Crystal record: ZrIr2In (I4/mmm)

The starting structure is a calculated one from the Open Quantum Materials Database.

r2SCAN: meta-GGA DFT (our DFT code), gave the structure
HSE06: hybrid DFT (our DFT code), at the r2SCAN geometry
PBEsol: plane-wave DFT (our DFT code), relaxed for itself
HSE12s+SOC: hybrid DFT (our DFT code), at the r2SCAN geometry

Computing times, on virtual CPUs of a shared AMD EPYC server
Method | k-points | One run
r2SCAN (our DFT code) | 13×13×13 | 54 s on 1 CPU
r2SCAN (VASP) | 13×13×13 | not given
PBEsol (our DFT code) | 13×13×13 | 39 s on 1 CPU
v2-sregTM (VASP) | 13×13×13 | not given
r2SCAN+D3(BJ)-ATM (our DFT code) | 13×13×13 | 27 s on 1 CPU
HSE12s+SOC (our DFT code) | 12×12×12 | 3.3 min on 16 CPUs
HSE06 (our DFT code) | 12×12×12 | 32 s on 12 CPUs
One run is the wall time to compute the 4-atom cell from scratch, at fixed geometry with those k-points, plus any analysis of its bands, orbitals and charges, which differs between methods.

The Fermi velocity is from interpolated bands, which at times puts it 10 to 20% too low. HSE06 tends to make a metal's bands too wide and its moments too large, so a GGA is often nearer to measurement. HSE12s+SOC tends to make a metal's bands too wide and its moments too large, so a GGA is often nearer to measurement. HSE12s is a refit of the screened hybrid HSE06, with more exact exchange of half the range. The density of states is a broadened average over interpolated bands, and can be 20% or more from the value at the Fermi level itself.

data_ZrIr2In
_symmetry_space_group_name_H-M 'I4/mmm'
_symmetry_Int_Tables_number 139
_cell_length_a 4.328
_cell_length_b 4.328
_cell_length_c 7.296
_cell_angle_alpha 90
_cell_angle_beta 90
_cell_angle_gamma 90
loop_
_atom_site_label
_atom_site_fract_x
_atom_site_fract_y
_atom_site_fract_z
Zr1 0 0 0
In1 0 0 0.5
Ir1 0 0.5 0.25

Formation energy (eV/atom): r2SCAN gives −0.729, PBEsol gives −0.619
Volume per atom (Å³): r2SCAN gives 17.09, PBEsol gives 16.78
Bulk modulus (GPa): PBEsol gives 216
Density of states at E_F (states/eV per atom): r2SCAN gives 0.23, HSE06 gives 0.20, PBEsol gives 0.26, HSE12s+SOC gives 0.21
Shear modulus (GPa): PBEsol gives 95
Debye temperature from elasticity (K): PBEsol gives 332
Highest phonon at Γ (cm⁻¹): PBEsol gives 222
Mean Fermi velocity (10⁵ m/s): r2SCAN gives 8.6, HSE06 gives 9.9, PBEsol gives 8.1, HSE12s+SOC gives 9.3

It has no band gap in r2SCAN. It has none in HSE12s+SOC or HSE06 either.

At 0 K, PBEsol finds no imaginary vibration at the zone centre.